Relaxed structures: Hf4TiZn5

Films of Hf4TiZn5 with (101) faces were cut to different thicknesses. Each has the bulk's composition, and bare surfaces. Indices refer to the conventional cell of the ordered crystal (P4/mmm). On the cubic axes of the simpler crystal in which Ti and Hf aren't told apart, (101) is of the type {510}. The in-plane lattice was held at the bulk's, and all atoms relaxed.

Hf4TiZn5 (P4/mmm), relaxed in HSE06:
{"group": "P4/mmm", "cell": {"a": 3.269, "c": 16.339}, "sites": [["Hf", "2g", 0, 0, 0.1929], ["Hf", "2g", 0, 0, 0.3976], ["Ti", "1a", 0, 0, 0], ["Zn", "1d", 0.5, 0.5, 0.5], ["Zn", "2h", 0.5, 0.5, 0.0894], ["Zn", "2h", 0.5, 0.5, 0.2952]]}

Hf4TiZn5 (P4/mmm), relaxed in HISS:
{"group": "P4/mmm", "cell": {"a": 3.26, "c": 16.298}, "sites": [["Hf", "2g", 0, 0, 0.1928], ["Hf", "2g", 0, 0, 0.3976], ["Ti", "1a", 0, 0, 0], ["Zn", "1d", 0.5, 0.5, 0.5], ["Zn", "2h", 0.5, 0.5, 0.0899], ["Zn", "2h", 0.5, 0.5, 0.2953]]}

The (101) surface of Hf4TiZn5 (P4/mmm), 6.3 Å film, relaxed in r2SCAN:
20
Lattice="16.6221 0 0 0 3.2428 0 0 0 18.7529" pbc="T T F"
Zn 0.562 1.621 6.095
Zn 4.21 1.621 6.592
Hf 9.981 0 7.181
Hf 12.993 0 7.359
Hf 2.225 0 7.67
Ti 15.781 0 7.744
Zn 7.843 1.621 8.124
Hf 5.485 0 8.576
Zn 11.371 1.621 9.044
Zn 14.145 1.621 9.332
Zn 0.58 1.621 9.421
Zn 3.354 1.621 9.709
Hf 9.239 0 10.177
Zn 6.881 1.621 10.629
Ti 15.566 0 11.009
Hf 12.5 0 11.082
Hf 1.731 0 11.394
Hf 4.743 0 11.572
Zn 10.514 1.621 12.161
Zn 14.162 1.621 12.658

The (101) surface of Hf4TiZn5 (P4/mmm), 6.3 Å film, relaxed in PBEsol:
20
Lattice="16.5091 0 0 0 3.2207 0 0 0 18.7529" pbc="T T F"
Zn 0.539 1.61 6.085
Zn 4.171 1.61 6.619
Hf 9.933 0 7.208
Hf 12.93 0 7.366
Hf 2.182 0 7.691
Ti 15.67 0 7.733
Zn 7.772 1.61 8.127
Hf 5.416 0 8.607
Zn 11.333 1.61 9.037
Zn 14.082 1.61 9.325
Zn 0.542 1.61 9.428
Zn 3.291 1.61 9.716
Hf 9.208 0 10.146
Zn 6.852 1.61 10.626
Ti 15.464 0 11.02
Hf 12.442 0 11.061
Hf 1.694 0 11.387
Hf 4.691 0 11.545
Zn 10.454 1.61 12.134
Zn 14.086 1.61 12.668

The (101) surface of Hf4TiZn5 (P4/mmm), 9.5 Å film, relaxed in r2SCAN:
30
Lattice="16.6221 0 0 0 3.2428 0 0 0 21.9117" pbc="T T F"
Zn 1.239 1.621 6.495
Hf 9.779 0 6.693
Zn 4.404 1.621 7.093
Hf 12.945 0 7.262
Zn 7.58 1.621 7.401
Ti 16.029 0 7.761
Hf 2.506 0 8.351
Zn 10.989 1.621 8.572
Hf 5.78 0 8.916
Zn 14.256 1.621 9.078
Hf 8.892 0 9.607
Zn 0.459 1.621 9.61
Hf 12.276 0 10.421
Zn 3.872 1.621 10.355
Ti 15.357 0 10.956
Zn 7.046 1.621 10.956
Hf 1.816 0 11.49
Zn 10.22 1.621 11.557
Hf 5.2 0 12.304
Zn 13.633 1.621 12.301
Zn 16.458 1.621 12.834
Hf 8.312 0 12.996
Zn 3.103 1.621 13.34
Hf 11.586 0 13.561
Ti 14.684 0 14.151
Zn 6.512 1.621 14.51
Hf 1.147 0 14.65
Zn 9.688 1.621 14.818
Hf 4.312 0 15.218
Zn 12.853 1.621 15.417

The (101) surface of Hf4TiZn5 (P4/mmm), 9.5 Å film, relaxed in PBEsol:
30
Lattice="16.5091 0 0 0 3.2207 0 0 0 21.9117" pbc="T T F"
Zn 1.286 1.61 6.519
Hf 9.717 0 6.733
Zn 4.382 1.61 7.111
Hf 12.852 0 7.3
Zn 7.475 1.61 7.417
Ti 15.958 0 7.753
Hf 2.502 0 8.414
Zn 10.911 1.61 8.6
Hf 5.71 0 8.958
Zn 14.201 1.61 9.066
Hf 8.81 0 9.589
Zn 0.441 1.61 9.611
Hf 12.217 0 10.414
Zn 3.844 1.61 10.415
Ti 15.253 0 10.956
Zn 6.998 1.61 10.956
Hf 1.779 0 11.498
Zn 10.152 1.61 11.497
Hf 5.186 0 12.323
Zn 13.555 1.61 12.301
Zn 16.304 1.61 12.846
Hf 8.286 0 12.954
Zn 3.085 1.61 13.312
Hf 11.494 0 13.498
Ti 14.547 0 14.159
Zn 6.521 1.61 14.495
Hf 1.144 0 14.612
Zn 9.614 1.61 14.801
Hf 4.279 0 15.179
Zn 12.71 1.61 15.393

The (101) surface of Hf4TiZn5 (P4/mmm), 9.5 Å film, relaxed in HSE06:
30
Lattice="16.6636 0 0 0 3.2689 0 0 0 21.9117" pbc="T T F"
Zn 1.217 1.634 6.413
Hf 9.754 0 6.645
Zn 4.422 1.634 7.047
Hf 13.028 0 7.232
Zn 7.548 1.634 7.305
Ti 16.098 0 7.777
Hf 2.478 0 8.33
Zn 11.017 1.634 8.491
Hf 5.786 0 8.908
Zn 14.291 1.634 9.085
Hf 8.906 0 9.573
Zn 0.483 1.634 9.652
Hf 12.279 0 10.384
Zn 3.887 1.634 10.351
Ti 15.395 0 10.956
Zn 7.063 1.634 10.956
Hf 1.848 0 11.528
Zn 10.24 1.634 11.56
Hf 5.221 0 12.339
Zn 13.644 1.634 12.26
Zn 16.499 1.634 12.827
Hf 8.341 0 13.004
Zn 3.11 1.634 13.421
Hf 11.649 0 13.582
Ti 14.692 0 14.135
Zn 6.579 1.634 14.607
Hf 1.099 0 14.68
Zn 9.705 1.634 14.865
Hf 4.373 0 15.267
Zn 12.91 1.634 15.499

The (101) surface of Hf4TiZn5 (P4/mmm), 9.5 Å film, relaxed in HISS:
30
Lattice="16.6212 0 0 0 3.2599 0 0 0 21.9117" pbc="T T F"
Zn 1.311 1.63 6.3
Hf 9.78 0 6.671
Zn 4.381 1.63 7.051
Hf 12.999 0 7.197
Zn 7.583 1.63 7.367
Ti 16.055 0 7.602
Hf 2.417 0 8.266
Zn 11.023 1.63 8.556
Hf 5.757 0 8.901
Zn 14.314 1.63 8.994
Hf 8.926 0 9.621
Zn 0.448 1.63 9.566
Zn 3.778 1.63 10.336
Hf 12.395 0 10.395
Ti 15.356 0 10.956
Zn 7.045 1.63 10.956
Hf 1.696 0 11.517
Zn 10.313 1.63 11.575
Hf 5.165 0 12.29
Zn 13.643 1.63 12.346
Zn 16.398 1.63 12.918
Hf 8.334 0 13.011
Zn 3.068 1.63 13.356
Hf 11.674 0 13.645
Ti 14.657 0 14.31
Zn 6.508 1.63 14.545
Hf 1.092 0 14.714
Zn 9.71 1.63 14.861
Hf 4.311 0 15.241
Zn 12.78 1.63 15.612

The (101) surface of Hf4TiZn5 (P4/mmm), 12.6 Å film, relaxed in r2SCAN:
40
Lattice="16.6221 0 0 0 3.2428 0 0 0 25.0705" pbc="T T F"
Zn 1.25 1.621 6.536
Hf 9.845 0 6.617
Zn 4.301 1.621 6.966
Hf 12.962 0 7.222
Zn 7.66 1.621 7.333
Ti 16.083 0 7.881
Hf 2.521 0 8.376
Zn 10.976 1.621 8.551
Hf 5.746 0 8.761
Zn 14.249 1.621 9.083
Hf 8.853 0 9.543
Zn 0.543 1.621 9.746
Zn 3.937 1.621 10.302
Hf 12.277 0 10.38
Zn 6.909 1.621 10.827
Ti 15.355 0 10.977
Zn 10.248 1.621 11.433
Hf 1.939 0 11.609
Hf 5.13 0 12.309
Zn 13.584 1.621 12.286
Hf 8.329 0 12.762
Zn 16.497 1.621 12.785
Hf 11.52 0 13.462
Zn 3.211 1.621 13.638
Ti 14.726 0 14.093
Zn 6.55 1.621 14.243
Hf 1.182 0 14.69
Zn 9.522 1.621 14.768
Zn 12.916 1.621 15.325
Hf 4.606 0 15.528
Zn 15.832 1.621 15.987
Hf 7.713 0 16.31
Zn 2.484 1.621 16.52
Hf 10.938 0 16.695
Ti 13.998 0 17.19
Zn 5.8 1.621 17.737
Hf 0.497 0 17.848
Zn 9.158 1.621 18.105
Hf 3.614 0 18.454
Zn 12.209 1.621 18.534

The (101) surface of Hf4TiZn5 (P4/mmm), 12.6 Å film, relaxed in PBEsol:
40
Lattice="16.5091 0 0 0 3.2207 0 0 0 25.0705" pbc="T T F"
Zn 1.23 1.61 6.584
Hf 9.83 0 6.664
Zn 4.249 1.61 6.974
Hf 12.894 0 7.269
Zn 7.6 1.61 7.345
Ti 15.974 0 7.923
Hf 2.508 0 8.428
Zn 10.921 1.61 8.589
Hf 5.694 0 8.759
Zn 14.159 1.61 9.124
Hf 8.786 0 9.533
Zn 0.533 1.61 9.784
Zn 3.935 1.61 10.329
Hf 12.198 0 10.406
Zn 6.845 1.61 10.813
Ti 15.246 0 10.997
Zn 10.161 1.61 11.416
Hf 1.947 0 11.626
Hf 5.108 0 12.33
Zn 13.489 1.61 12.298
Hf 8.26 0 12.741
Zn 16.388 1.61 12.772
Hf 11.421 0 13.445
Zn 3.207 1.61 13.654
Ti 14.631 0 14.073
Zn 6.523 1.61 14.257
Hf 1.17 0 14.664
Zn 9.432 1.61 14.742
Zn 12.835 1.61 15.286
Hf 4.582 0 15.537
Zn 15.718 1.61 15.947
Hf 7.674 0 16.311
Zn 2.447 1.61 16.481
Hf 10.86 0 16.642
Ti 13.903 0 17.147
Zn 5.767 1.61 17.726
Hf 0.473 0 17.802
Zn 9.118 1.61 18.097
Hf 3.538 0 18.407
Zn 12.137 1.61 18.487

The (101) surface of Hf4TiZn5 (P4/mmm), 12.6 Å film, relaxed in HSE06:
40
Lattice="16.6636 0 0 0 3.2689 0 0 0 25.0705" pbc="T T F"
Zn 1.251 1.634 6.425
Hf 9.832 0 6.556
Zn 4.377 1.634 6.913
Hf 13.023 0 7.221
Zn 7.614 1.634 7.224
Ti 16.164 0 7.859
Hf 2.517 0 8.313
Zn 11.001 1.634 8.489
Hf 5.766 0 8.76
Zn 14.312 1.634 9.081
Hf 8.886 0 9.5
Zn 0.567 1.634 9.726
Zn 3.921 1.634 10.277
Hf 12.305 0 10.354
Zn 6.961 1.634 10.822
Ti 15.411 0 10.977
Zn 10.261 1.634 11.424
Hf 1.935 0 11.615
Hf 5.142 0 12.288
Zn 13.619 1.634 12.26
Hf 8.351 0 12.783
Zn 16.537 1.634 12.811
Hf 11.558 0 13.456
Zn 3.232 1.634 13.647
Ti 14.745 0 14.094
Zn 6.532 1.634 14.248
Hf 1.188 0 14.716
Zn 9.571 1.634 14.793
Zn 12.926 1.634 15.345
Hf 4.607 0 15.571
Zn 15.844 1.634 15.989
Hf 7.726 0 16.31
Zn 2.492 1.634 16.582
Hf 10.976 0 16.758
Ti 13.992 0 17.212
Hf 0.469 0 17.849
Zn 5.879 1.634 17.847
Zn 9.115 1.634 18.158
Hf 3.66 0 18.514
Zn 12.242 1.634 18.646

The (101) surface of Hf4TiZn5 (P4/mmm), 12.6 Å film, relaxed in HISS:
40
Lattice="16.6212 0 0 0 3.2599 0 0 0 25.0705" pbc="T T F"
Zn 1.265 1.63 6.412
Hf 9.79 0 6.57
Zn 4.356 1.63 6.96
Hf 13.043 0 7.186
Zn 7.594 1.63 7.24
Ti 16.082 0 7.792
Hf 2.477 0 8.326
Zn 11.012 1.63 8.469
Hf 5.777 0 8.773
Zn 14.266 1.63 9.096
Hf 8.89 0 9.507
Zn 0.534 1.63 9.717
Zn 3.927 1.63 10.275
Hf 12.267 0 10.357
Zn 6.956 1.63 10.824
Ti 15.358 0 10.977
Zn 10.248 1.63 11.449
Hf 1.914 0 11.592
Hf 5.133 0 12.292
Zn 13.573 1.63 12.261
Hf 8.325 0 12.779
Zn 16.506 1.63 12.81
Hf 11.544 0 13.478
Zn 3.21 1.63 13.622
Ti 14.722 0 14.093
Zn 6.502 1.63 14.246
Hf 1.191 0 14.714
Zn 9.532 1.63 14.796
Zn 12.925 1.63 15.354
Hf 4.569 0 15.563
Zn 15.814 1.63 15.975
Hf 7.682 0 16.298
Zn 2.446 1.63 16.602
Hf 10.981 0 16.744
Ti 13.997 0 17.279
Zn 5.864 1.63 17.83
Hf 0.415 0 17.885
Zn 9.102 1.63 18.111
Hf 3.668 0 18.501
Zn 12.194 1.63 18.658
